Relaxed structures: KC2N2I

In KC2N2I, one C atom in 8 was replaced by B or Al. All runs used one cell of 24 atoms, in which the atoms and the lattice relaxed.

B substituting for C in KC2N2I (C2/m), 1 in 8, spin-polarized, relaxed in r2SCAN:
24
Lattice="7.3453 4.5035 -0.0315 -7.3453 4.5035 0.0315 -0.2665 4.5035 9.2464" pbc="T T T"
K 0.005 4.504 0.011
K -0.01 9.007 0.028
N -2.522 4.504 1.218
N 4.84 4.504 1.402
N 1.159 2.238 1.462
N 1.159 6.769 1.462
C -3.086 4.504 2.24
C 4.44 4.504 2.495
C 0.764 2.233 2.556
C 0.764 6.774 2.556
I 3.549 4.504 4.591
I -0.077 6.786 4.649
I -0.077 11.228 4.649
I -3.461 4.504 5.046
C -4.725 9.007 6.709
B 2.686 9.007 6.676
C -0.972 6.776 6.772
C -0.972 11.238 6.772
N -1.451 6.728 7.832
N -5.2 9.007 7.772
N 2.113 9.007 7.828
N -1.451 11.286 7.832
K 3.337 6.784 9.185
K 3.337 11.231 9.185

B substituting for C in KC2N2I (C2/m), 1 in 8, spin-polarized, relaxed in HSE06:
24
Lattice="7.5467 4.5771 0.4384 -7.5467 4.5771 -0.4384 0.3194 4.5771 9.6525" pbc="T T T"
K -3.793 2.352 -0.133
K -3.793 6.802 -0.133
K 0.027 4.577 0.016
K 7.5 4.577 0.456
N -2.535 4.577 0.945
N 1.101 2.261 1.535
N 1.101 6.893 1.535
N 4.9 4.577 1.76
C -2.779 4.577 2.085
C 0.782 2.268 2.649
C 0.782 6.886 2.649
C 4.572 4.577 2.873
I 0.134 6.872 4.81
I 3.889 4.577 5.042
I 7.681 6.86 5.248
I 4.078 9.154 5.366
C -4.353 9.154 6.773
C -0.526 6.839 7.004
C -0.526 11.469 7.004
B 3.437 9.154 7.286
N -4.704 9.154 7.878
N -0.85 6.793 8.117
N -0.85 11.515 8.117
N 3.013 9.154 8.522
